Orthorhombic Y2RuPdZn from first principles

Y2RuPdZn was modelled from Y2RuNiZn (Imm2) by replacing Ni by Pd.

r2SCAN: meta-GGA DFT (our DFT code), gave the structure
HSEsol: hybrid DFT (our DFT code), relaxed for itself
PBEsol: plane-wave DFT (our DFT code), relaxed for itself
PET-OMat-S: machine-learned potential, relaxed for itself

Computing times, on virtual CPUs of a shared AMD EPYC server
Method | k-points | One run
r2SCAN (our DFT code) | 11×11×11 | 2.7 min on 1 CPU
PBEsol (our DFT code) | 11×11×11 | 87 s on 1 CPU
r2SCAN+rVV10 (our DFT code) | 11×11×11 | 1.7 min on 1 CPU
TM (VASP) | 11×11×11 | not given
HSEsol (our DFT code) | 9×9×9 | 63 s on 8 CPUs
PET-OMat-S | n/a | 1 s on 1 CPU
One run is the wall time to compute the 5-atom cell from scratch, at fixed geometry with those k-points, plus any analysis of its bands, orbitals and charges, which differs between methods.

HSEsol tends to make a metal's bands too wide and its moments too large, so a GGA is often nearer to measurement. HSEsol is HSE06's screened hybrid on PBEsol in place of PBE. The density of states is a broadened average over interpolated bands, and can be 20% or more from the value at the Fermi level itself.

data_Y2RuPdZn
_symmetry_space_group_name_H-M 'Imm2'
_symmetry_Int_Tables_number 44
_cell_length_a 4.127
_cell_length_b 8.302
_cell_length_c 5.889
_cell_angle_alpha 90
_cell_angle_beta 90
_cell_angle_gamma 90
loop_
_atom_site_label
_atom_site_fract_x
_atom_site_fract_y
_atom_site_fract_z
Pd1 0 0 0.7413
Zn1 0.5 0 0.0191
Y1 0 0.2967 0.9972
Ru1 0 0 0.2706

Property | Method and value
Formation energy (eV/atom) | r2SCAN gives −0.623, PBEsol gives −0.568, PET-OMat-S gives −0.587
Volume per atom (Å³) | r2SCAN gives 20.18, HSEsol gives 19.66, PBEsol gives 19.63, PET-OMat-S gives 20.42
Bulk modulus (GPa) | PBEsol gives 110, PET-OMat-S gives 96
Density of states at E_F (states/eV per atom) | r2SCAN gives 0.51, HSEsol gives 0.42, PBEsol gives 0.55
Shear modulus (GPa) | PBEsol gives 36, PET-OMat-S gives 29
Debye temperature from elasticity (K) | PBEsol gives 269, PET-OMat-S gives 245
Highest phonon at Γ (cm⁻¹) | r2SCAN gives 222, PBEsol gives 229, PET-OMat-S gives 220

It has no band gap in r2SCAN, and the states at the Fermi level are mainly Y d and Ru d. It has none in HSEsol either.

At 0 K, r2SCAN finds no imaginary vibration at the zone centre.